Hexagonal Hf5Sb4 from first principles

Hf5Sb4 was built from Zr5Al4 (P63/mcm) by replacing Zr by Hf, then replacing Al by Sb.

Structure relaxed by r2SCAN in a DFT program. Relaxed separately: the hybrid HSE06, PBEsol and the machine-learned potential MACE-MPA-0.

Computing times, on virtual CPUs of a shared AMD EPYC server
Method | k-points | One run
r2SCAN | 4×4×5 | 1.8 min on 2 CPUs
PBEsol | 4×4×5 | 46 s on 1 CPU
r2SCAN+SOC | 4×4×5 | 67 s on 6 CPUs
HSE06 | 4×4×5 | 62 s on 12 CPUs
MACE-MPA-0 | n/a | under 1 s on 1 CPU
One run is the wall time to compute the 18-atom cell from scratch, at fixed geometry with those k-points, plus any analysis of its bands, orbitals and charges, which differs between methods.

HSE06 tends to make a metal's bands too wide and its moments too large, so a GGA is often nearer to measurement. The density of states is a broadened average over interpolated bands, and can be 20% or more from the value at the Fermi level itself.

The crystal is hexagonal (P63/mcm). Its primitive cell in extended XYZ format, in Å:
18
Lattice="8.7394 0 0 -4.3697 7.5685 0 0 0 5.885" pbc="T T T"
Sb 0 0 0
Sb 0 0 2.942
Sb 5.356 0 1.471
Sb 3.384 0 4.414
Sb 2.678 4.638 4.414
Sb 1.692 2.93 1.471
Sb -2.678 4.638 1.471
Sb -1.692 2.93 4.414
Hf 0 5.046 0
Hf 4.37 2.523 0
Hf 4.37 2.523 2.942
Hf 0 5.046 2.942
Hf 2.487 0 1.471
Hf 6.252 0 4.414
Hf 1.243 2.154 4.414
Hf 3.126 5.415 1.471
Hf -1.243 2.154 1.471
Hf -3.126 5.415 4.414

At 0 K, PBEsol finds no imaginary vibration at the zone centre.

Property | r2SCAN | HSE06 | PBEsol | MACE-MPA-0
Formation energy (eV/atom) | −0.498 | −0.543 | −0.516 | −0.431
Volume per atom (Å³) | 21.63 | 21.57 | 21.08 | 21.78
Bulk modulus (GPa) | 118 | 120 | 122 | 115
Density of states within 0.4 eV of E_F (states/eV per atom) | 0.53 | 0.47 | 0.56 | n/a
Shear modulus (GPa) | 49 | 51 | 54 | 40
Debye temperature from elasticity (K) | 245 | 249 | 255 | 221

It has no band gap in r2SCAN, and the states at the Fermi level are mainly Hf d. It has none in HSE06 either.